Magnetic moments of SrV4O8 (C2/m)

The starting structure is that of CaCo4O8 (R-3m), with Co replaced by V, and Ca replaced by Sr.

Method
VASP relaxed the atoms and the lattice in PBE+U, with PBE PAW potentials (O, V_pv, Sr_sv), a 520 eV cutoff, Gaussian smearing of 0.05 eV, U = 3.25 eV on V d and 5×5×5 k-points along the computed cell's own vectors. r2SCAN was run once at that geometry, with no U, from the same starting spins. The spins are collinear and spin–orbit coupling is left out, so no moment has an orbital part. An atom's moment is the part within a sphere round it, so the atoms' moments needn't add up to the cell's. In a test, such moments on V to Ni lay typically 0.2 to 0.4 μB from measured ordered moments. In a test, a search of spin orders like the one below ended with antiparallel spins for three in four known antiferromagnets, and with parallel ones for seven in eight ferromagnets.

Computing times, on virtual CPUs of a shared Intel Xeon server
Method | k-points | Work | Runs | Total CPU time
PBE+U (VASP) | 5×5×5 | 1 cell of 13 atoms, relaxed | 16 | 11 h
r2SCAN (VASP) | 5×5×5 | 1 cell of 13 atoms, fixed geometry | 1 | 2 h
A total includes any relaxation, mostly from another method's geometry, and further runs for band edges, spin states, other properties or references, whose cells and meshes can differ.

A machine-learned potential finds that the relaxed structure, once disturbed, distorts and gains about 8 meV per atom or more. The PBE+U formation energy is against the pure elements, each relaxed by the same method but with no U on V. It includes the fitted corrections of Wang et al. (2021) that the Materials Project uses: −0.687 eV for each O and −1.700 eV for each V. In a test on known compounds, such values lay typically 0.05 eV per atom from measured enthalpies, and over 0.18 in one case of ten. It doesn't show whether the crystal is stable against other compounds.

Structure
The crystal is monoclinic (C2/m). Its 13-atom cell in fractional coordinates:
a, b, c = 6.909, 6.975, 6.909 Å; α, β, γ = 51.48°, 50.69°, 51.48°
O 0.7158 0.233 0.2242
O 0.7678 0.2855 0.7678
O 0.2842 0.767 0.7758
O 0.7758 0.767 0.2842
O 0.7328 0.6981 0.7328
O 0.2672 0.3019 0.2672
O 0.2242 0.233 0.7158
O 0.2322 0.7145 0.2322
V 0 0.5 0.5
V 0.5 0.5 0
V 0.5 0 0.5
V 0 0 0
Sr 0.5 0.5 0.5

Spin moments in μB, in the same order of atoms:
PBE+U: −0.01 −0.01 −0.01 −0.01 0.05 0.05 −0.01 −0.01 −0.95 −0.95 1.86 1.85 0.00
r2SCAN: −0.02 −0.02 −0.02 −0.02 0.07 0.07 −0.02 −0.02 −0.94 −0.94 1.70 1.73 0.00

Results
Net spin moment of the 13-atom cell: PBE+U gives 2.00 μB, r2SCAN gives 1.75 μB
Formation energy: PBE+U gives −2.635 eV/atom
Volume: PBE+U gives 14.36 Å³ per atom

In PBE+U the state given has antiparallel spins that don't cancel, and a gap at the computed k-points. Its spins started with sizes of 3 μB on V. The crystal was first relaxed from a start with parallel spins, and two other patterns of signs were then tried at that geometry. The lower lay 53 meV per atom of V below the first state, so it was relaxed in its turn and is the one given. The first had parallel spins, with a net moment of 6.00 μB for this cell. An order that wasn't tried may lie lower. The relaxation kept the symmetry of the atoms and their starting spins. Any distortions of under 0.02 Å were then averaged out. The crystal started in the space group R-3m and ended in C2/m. That change may belong to this one state at 0 K, and need not be seen in a sample.